Relaxed structures: HfZrN2

A uniaxial stress strained HfZrN2 along [010]. Positive strain is tensile. Indices refer to the conventional cell of the ordered crystal (P-1). On the cubic axes of the simpler crystal in which Zr and Hf aren't told apart, [010] is of the type <211>. The atoms and the rest of the lattice relaxed, so that the only stress is the imposed one.

HfZrN2 (C2/m), -1.2% uniaxial strain along [010], relaxed in PBE:
{"group": "P-1", "cell": {"a": 3.246, "b": 5.521, "c": 5.624, "alpha": 80.42, "beta": 89.95, "gamma": 73.27}, "sites": [["Hf", "2i", 0.124, 0.7523, 0.3724], ["N", "1a", 0, 0, 0], ["N", "1f", 0.5, 0, 0.5], ["N", "2i", 0.2512, 0.4978, 0.7391], ["Zr", "2i", 0.3731, 0.2539, 0.1222]]}

HfZrN2 (C2/m), -2.4% uniaxial strain along [010], relaxed in PBE:
{"group": "P-1", "cell": {"a": 3.256, "b": 5.454, "c": 5.64, "alpha": 80.45, "beta": 89.9, "gamma": 73.36}, "sites": [["Hf", "2i", 0.124, 0.7526, 0.3722], ["N", "1a", 0, 0, 0], ["N", "1f", 0.5, 0, 0.5], ["N", "2i", 0.2511, 0.4981, 0.7388], ["Zr", "2i", 0.3731, 0.2541, 0.1219]]}

HfZrN2 (C2/m), -3.6% uniaxial strain along [010], relaxed in PBE:
{"group": "P-1", "cell": {"a": 3.267, "b": 5.387, "c": 5.656, "alpha": 80.48, "beta": 89.85, "gamma": 73.44}, "sites": [["Hf", "2i", 0.124, 0.7528, 0.372], ["N", "1a", 0, 0, 0], ["N", "1f", 0.5, 0, 0.5], ["N", "2i", 0.251, 0.4983, 0.7386], ["Zr", "2i", 0.3732, 0.2542, 0.1218]]}

HfZrN2 (C2/m), -3.6% uniaxial strain along [010], other dimensions held, relaxed in PBE:
{"group": "P-1", "cell": {"a": 3.227, "b": 5.387, "c": 5.602, "alpha": 99.28, "beta": 90.19, "gamma": 106.26}, "sites": [["Hf", "2i", 0.124, 0.2472, 0.3721], ["N", "1a", 0, 0, 0], ["N", "1f", 0.5, 0, 0.5], ["N", "2i", 0.2513, 0.5016, 0.739], ["Zr", "2i", 0.373, 0.7459, 0.1219]]}
